Fe4Ir4Mn4Al3Ga (P-43m)

Fe4Ir4Mn4Al3Ga was modelled from FeIrNiGa (F-43m) by replacing Ni by Mn, then replacing 75% of the Ga by Al in an ordered pattern.

PBEsol: plane-wave DFT (VASP), gave the structure
HSE06: hybrid DFT (our DFT code), relaxed for itself

Computing times, on virtual CPUs of a shared AMD EPYC server
Method | k-points | One run
PBEsol (VASP) | 5×5×5 | not given
r2SCAN (our DFT code) | 5×5×5 | 79 s on 1 CPU
HSE06 (our DFT code) | 5×5×5 | 65 s on 16 CPUs
PBEsol+DMFT (w2dynamics) | 6×6×6 | not given
One run is the wall time to compute the 16-atom cell from scratch, at fixed geometry with those k-points, plus any analysis of its bands, orbitals and charges, which differs between methods. DMFT's k-points and times are for primitive cells, which can have fewer atoms, and one run covers its bands and all the iterations of its loop.

The formation energy's elemental references include antiferromagnetic fcc Mn. The orbital moments come from the runs for the magnetic anisotropy, which add spin-orbit coupling to each method's collinear density on a finer k-mesh than the one listed (in the first method, 8×8×8), with the spins along a cube axis. The element is Mn. Such a moment is a mean over its atoms, is positive along an atom's spin, and counts only what lies near the atom, in a way that differs between programs. In tests, PBEsol's were about right for Ni, but 25 to 40% below the measured ones for Fe and Co. HSE06 tends to make a metal's bands too wide and its moments too large, so a GGA is often nearer to measurement. Bulk Fe4Ir4Mn4Al3Ga was computed with parallel spins. At its relaxed geometry under PBEsol, the lower of two antiparallel starts ends about 20 meV per magnetic atom higher, and no other order was tried.

Cubic, P-43m (No. 215), with a = 5.900 Å
Fe 3d (0, 0, 1/2), 1b (1/2, 1/2, 1/2)
Mn 4e (0.249, 0.249, 0.249)
Al 3c (0, 1/2, 1/2)
Ga 1a (0, 0, 0)
Ir 4e (0.251, 0.251, 0.749)

At 0 K, PBEsol in our DFT code finds no imaginary vibration at the zone centre.

Formation energy (eV/atom): PBEsol gives −0.249
Spin moment per atom (μB): PBEsol gives 1.46, HSE06 gives 1.96
Volume per atom (Å³): PBEsol gives 12.84
Orbital moment of the most magnetic element (μB): PBEsol gives 0.054

It has no band gap in PBEsol, and the states at the Fermi level are mainly Mn d, Fe d and Ir d. It has none in HSE06 either. LDA in our DFT code disagrees on the spin moment per atom, giving 0.69 μB. r2SCAN in our DFT code disagrees on the formation energy, giving −0.417 eV/atom. Dynamical mean-field theory (PBEsol+DMFT in w2dynamics; U = 6.6 eV and J = 0.82 eV on Fe d; U = 6 eV and J = 0.76 eV on Mn d) describes the paramagnet at 600 K. Such results depend on U and J. The paramagnet is a bad metal, in which d electrons of Fe and Mn scatter too strongly to form quasiparticles, so it has no mass enhancement. It has unscreened d moments of up to 2.7 μB.